Relaxed structures: Ga4Al3P2As5

In Ga4Al3P2As5, every P atom was replaced by N or Sb. Each began in the structure of Ga4Al3P2As5, and the atoms and the lattice relaxed within its symmetry.

Ga4Al3P2As5 (R3m), relaxed in PBEsol (VASP):
{"group": "R3m", "cell": {"a": 3.967, "c": 67.99}, "sites": [["Al", "3a", 0, 0, 0], ["Al", "3a", 0, 0, 0.5726], ["Al", "3a", 0, 0, 0.7124], ["As", "3a", 0, 0, 0.1065], ["As", "3a", 0, 0, 0.2515], ["As", "3a", 0, 0, 0.3915], ["As", "3a", 0, 0, 0.5364], ["As", "3a", 0, 0, 0.8214], ["Ga", "3a", 0, 0, 0.1425], ["Ga", "3a", 0, 0, 0.2876], ["Ga", "3a", 0, 0, 0.4275], ["Ga", "3a", 0, 0, 0.8574], ["P", "3a", 0, 0, 0.6775], ["P", "3a", 0, 0, 0.9652]]}

Ga4Al3N2As5 (R3m), unstable to distortion according to a learned potential, relaxed in PBEsol (VASP):
{"group": "R3m", "cell": {"a": 3.781, "c": 64.886}, "sites": [["Al", "3a", 0, 0, 0.5779], ["Al", "3a", 0, 0, 0.7026], ["Al", "3a", 0, 0, 0.9995], ["As", "3a", 0, 0, 0.103], ["As", "3a", 0, 0, 0.2589], ["As", "3a", 0, 0, 0.3846], ["As", "3a", 0, 0, 0.54], ["As", "3a", 0, 0, 0.8215], ["Ga", "3a", 0, 0, 0.1404], ["Ga", "3a", 0, 0, 0.2965], ["Ga", "3a", 0, 0, 0.4217], ["Ga", "3a", 0, 0, 0.8589], ["N", "3a", 0, 0, 0.6737], ["N", "3a", 0, 0, 0.9709]]}

Ga4Al3Sb2As5 (R3m), relaxed in PBEsol (VASP):
{"group": "R3m", "cell": {"a": 4.106, "c": 70.566}, "sites": [["Al", "3a", 0, 0, 0.0004], ["Al", "3a", 0, 0, 0.2812], ["Al", "3a", 0, 0, 0.4312], ["As", "3a", 0, 0, 0.1786], ["As", "3a", 0, 0, 0.4661], ["As", "3a", 0, 0, 0.6036], ["As", "3a", 0, 0, 0.7536], ["As", "3a", 0, 0, 0.891], ["Ga", "3a", 0, 0, 0.1438], ["Ga", "3a", 0, 0, 0.5686], ["Ga", "3a", 0, 0, 0.7189], ["Ga", "3a", 0, 0, 0.8562], ["Sb", "3a", 0, 0, 0.038], ["Sb", "3a", 0, 0, 0.3189]]}
